Relaxed structures: Pb4S2SeTe

In Pb4S2SeTe, every Pb atom was replaced by Ge, Cd or Sn. Each began in the structure of Pb4S2SeTe, and the atoms and the lattice relaxed within its symmetry.

Pb4S2SeTe (C2/m), relaxed in LDA (SIESTA):
{"group": "C2/m", "cell": {"a": 14.189, "b": 4.287, "c": 7.414, "beta": 99.96}, "sites": [["Pb", "4i", 0.1309, 0.5, 0.3874], ["Pb", "4i", 0.1371, 0, 0.8689], ["S", "4i", 0.2437, 0, 0.2484], ["Se", "2c", 0, 0, 0.5], ["Te", "2b", 0, 0.5, 0]]}

Ge4S2SeTe (C2/m), unstable to distortion according to a learned potential, relaxed in PBEsol (GPAW):
{"group": "C2/m", "cell": {"a": 12.95, "b": 3.919, "c": 6.77, "beta": 99.91}, "sites": [["Ge", "4i", 0.1316, 0.5, 0.3865], ["Ge", "4i", 0.1376, 0, 0.8706], ["S", "4i", 0.2442, 0, 0.2486], ["Se", "2c", 0, 0, 0.5], ["Te", "2b", 0, 0.5, 0]]}

Ge4S2SeTe (C2/m), unstable to distortion according to a learned potential, relaxed in LDA (SIESTA):
{"group": "C2/m", "cell": {"a": 12.976, "b": 3.928, "c": 6.782, "beta": 99.89}, "sites": [["Ge", "4i", 0.1317, 0.5, 0.3864], ["Ge", "4i", 0.1377, 0, 0.8707], ["S", "4i", 0.2441, 0, 0.2486], ["Se", "2c", 0, 0, 0.5], ["Te", "2b", 0, 0.5, 0]]}

Cd4S2SeTe (C2/m), unstable to distortion according to a learned potential, relaxed in PBEsol (GPAW):
{"group": "C2/m", "cell": {"a": 13.234, "b": 3.914, "c": 6.915, "beta": 100.25}, "sites": [["Cd", "4i", 0.1296, 0.5, 0.3902], ["Cd", "4i", 0.1382, 0, 0.8618], ["S", "4i", 0.2497, 0, 0.2557], ["Se", "2c", 0, 0, 0.5], ["Te", "2b", 0, 0.5, 0]]}

Cd4S2SeTe (C2/m), unstable to distortion according to a learned potential, relaxed in LDA (SIESTA):
{"group": "C2/m", "cell": {"a": 13.083, "b": 3.889, "c": 6.806, "beta": 100.23}, "sites": [["Cd", "4i", 0.13, 0.5, 0.3904], ["Cd", "4i", 0.1398, 0, 0.8651], ["S", "4i", 0.2481, 0, 0.2554], ["Se", "2c", 0, 0, 0.5], ["Te", "2b", 0, 0.5, 0]]}

Sn4S2SeTe (C2/m), relaxed in PBEsol (GPAW):
{"group": "C2/m", "cell": {"a": 13.883, "b": 4.193, "c": 7.227, "beta": 99.74}, "sites": [["S", "4i", 0.242, 0, 0.2456], ["Se", "2c", 0, 0, 0.5], ["Sn", "4i", 0.1308, 0.5, 0.3872], ["Sn", "4i", 0.138, 0, 0.8696], ["Te", "2b", 0, 0.5, 0]]}

Sn4S2SeTe (C2/m), relaxed in LDA (SIESTA):
{"group": "C2/m", "cell": {"a": 13.865, "b": 4.192, "c": 7.233, "beta": 99.82}, "sites": [["S", "4i", 0.2425, 0, 0.2466], ["Se", "2c", 0, 0, 0.5], ["Sn", "4i", 0.1312, 0.5, 0.3872], ["Sn", "4i", 0.1377, 0, 0.8694], ["Te", "2b", 0, 0.5, 0]]}

Sn4S2SeTe (C2/m), held on the lattice of Pb4S2SeTe, relaxed in r2SCAN (VASP):
{"group": "C2/m", "cell": {"a": 14.457, "b": 4.359, "c": 7.538, "beta": 99.9}, "sites": [["S", "4i", 0.2381, 0, 0.231], ["Se", "2c", 0, 0, 0.5], ["Sn", "4i", 0.1237, 0.5, 0.378], ["Sn", "4i", 0.1421, 0, 0.8791], ["Te", "2b", 0, 0.5, 0]]}

Sn4S2SeTe (C2/m), held on the lattice of Pb4S2SeTe, relaxed in PBEsol (GPAW):
{"group": "C2/m", "cell": {"a": 14.248, "b": 4.297, "c": 7.432, "beta": 99.93}, "sites": [["S", "4i", 0.2425, 0, 0.244], ["Se", "2c", 0, 0, 0.5], ["Sn", "4i", 0.1295, 0.5, 0.3849], ["Sn", "4i", 0.1385, 0, 0.8724], ["Te", "2b", 0, 0.5, 0]]}

Sn4S2SeTe (C2/m), held on the lattice of Pb4S2SeTe, relaxed in LDA (SIESTA):
{"group": "C2/m", "cell": {"a": 14.184, "b": 4.287, "c": 7.416, "beta": 99.98}, "sites": [["S", "4i", 0.2436, 0, 0.247], ["Se", "2c", 0, 0, 0.5], ["Sn", "4i", 0.1308, 0.5, 0.3861], ["Sn", "4i", 0.1376, 0, 0.8706], ["Te", "2b", 0, 0.5, 0]]}
